Triclinic Li4Cd2Si2SeS5Te2 from first principles

Li4Cd2Si2SeS5Te2 was modelled from Cu2CdSiSe3Te (Cm) by replacing Cu by Li, then replacing 83.3% of the Se by S in an ordered pattern.

We optimised the atoms and lattice with plane-wave PBEsol in VASP. We then ran the hybrid HSE06 (VASP) on the result. For comparison we relaxed it with the machine-learned potential MACE-MPA-0.

Computing times, on virtual CPUs of a shared Intel Xeon server
Method | k-points | One run
PBEsol (VASP) | 4×4×3 | not given
r2SCAN (GPAW) | 4×4×3 | 8.1 min on 6 CPUs
HSE12 (VASP) | 2×2×2 | not given
HSE06 (VASP) | 2×2×2 | not given
MACE-MPA-0 | n/a | under 1 s on 1 CPU
One run is the wall time to compute the 16-atom cell from scratch, at fixed geometry with those k-points, plus any analysis of its bands, orbitals and charges, which differs between methods.

Spin-orbit coupling is left out of the properties listed below, though the crystal holds Te. The formation energy's elemental references include the S8 molecule.

The crystal is triclinic (P1). Its primitive cell in POSCAR format:
Li4Cd2Si2SeS5Te2
1.0
-3.9034 -0.0236 5.6283
4.1815 -0.0053 5.7114
0.018 7.8953 -0.0204
Si Li S Se Cd Te
2 4 5 1 2 2
Direct
0.5046 0.969 0.992
0.0043 0.4713 0.5012
0.5021 0.5131 0.7184
0.974 0.0219 0.2191
0.5061 0.4933 0.2884
0.0013 0.0145 0.7834
0.8337 0.8733 0.9962
0.3336 0.3732 0.5052
0.875 0.3737 0.2826
0.3715 0.8684 0.7784
0.8736 0.3703 0.716
0.3587 0.8608 0.217
0.9873 0.4954 0.9993
0.4829 0.994 0.5006
0.4166 0.3416 0.9996
0.9129 0.8445 0.5026

At 0 K, MACE-MPA-0 finds no imaginary vibration in a supercell of 32 atoms.

Property | Method and value
Band gap (eV) | PBEsol gives 1.61, HSE06 gives 2.69
Formation energy (eV/atom) | PBEsol gives −0.819, MACE-MPA-0 gives −0.818
Volume per atom (Å³) | PBEsol gives 22.61, MACE-MPA-0 gives 23.74
Bulk modulus (GPa) | MACE-MPA-0 gives 33

In PBEsol the gap is indirect; the valence edge is mainly Te p and S p.